Computed properties of Cd2Hg2Zn4Se5S3 (Pm)

Cd2Hg2Zn4Se5S3 was modelled from CdHgZn2S4 (R3m; itself made from HgZnS2 by substitution) by replacing 62.5% of the S by Se in an ordered pattern.

Method
We optimised the atoms and lattice with plane-wave PBEsol in VASP, keeping the symmetry. We then ran the hybrid HSE06 (VASP) on the result. For comparison we relaxed it with the machine-learned potential PET-OMAD-S.

Computing times, on virtual CPUs of a shared Intel Xeon server
Method | k-points | One run
PBEsol (VASP) | 7×4×2 | 2.6 min on 8 CPUs
r2SCAN (VASP) | 7×4×2 | 8.8 min on 12 CPUs
LMBJ (VASP) | 7×4×2 | 5.9 min on 8 CPUs
ωB97X (VASP) | 4×2×1 | 5.7 min on 12 CPUs
HSE06 (VASP) | 4×2×1 | 5.2 min on 12 CPUs
PET-OMAD-S | n/a | under 1 s on 1 CPU
One run is the wall time to compute the 16-atom cell from scratch, at fixed geometry with those k-points, plus any analysis of its bands, orbitals and charges, which differs between methods.

Spin-orbit coupling is left out of the properties listed below, though the crystal holds Hg. The formation energy's elemental references include the S8 molecule.

Structure
The crystal is monoclinic (Pm). Its primitive cell in fractional coordinates:
a, b, c = 4.066, 7.04, 13.67 Å; α, β, γ = 99.91°, 90°, 90°
Se 0 0.9378 0.8087
Se 0 0.6902 0.072
Se 0 0.4325 0.2999
Se 0 0.1898 0.5752
Se 0.5 0.6944 0.5761
S 0.5 0.4337 0.8068
S 0.5 0.1911 0.0729
S 0.5 0.9348 0.3002
Zn 0 0.7596 0.2523
Zn 0.5 0.2399 0.2453
Zn 0 0.2608 0.7555
Zn 0.5 0.7425 0.7568
Cd 0 0.0096 0.0024
Cd 0.5 0.4892 0.9949
Hg 0.5 0.9971 0.4876
Hg 0 0.4971 0.4933

Properties
Band gap (eV): PBEsol gives 0.07, HSE06 gives 1.12
Formation energy (eV/atom): PBEsol gives −0.515, PET-OMAD-S gives −0.527
Volume per atom (Å³): PBEsol gives 24.09, PET-OMAD-S gives 24.01

The PBEsol gap is so narrow that the bands may be crossed or inverted. ωB97X typically makes a semiconductor's gap 4.2 eV too wide. The hybrid ωB97X in the program VASP disagrees on the band gap, giving 5.35 eV.

Stability
At 0 K, PET-OMAD-S finds a vibration that is very soft or unstable. Its PBEsol energy of mixing from CdHgZn2S4 and CdHgZn2Se4 in the R3m structure is +8 meV/atom.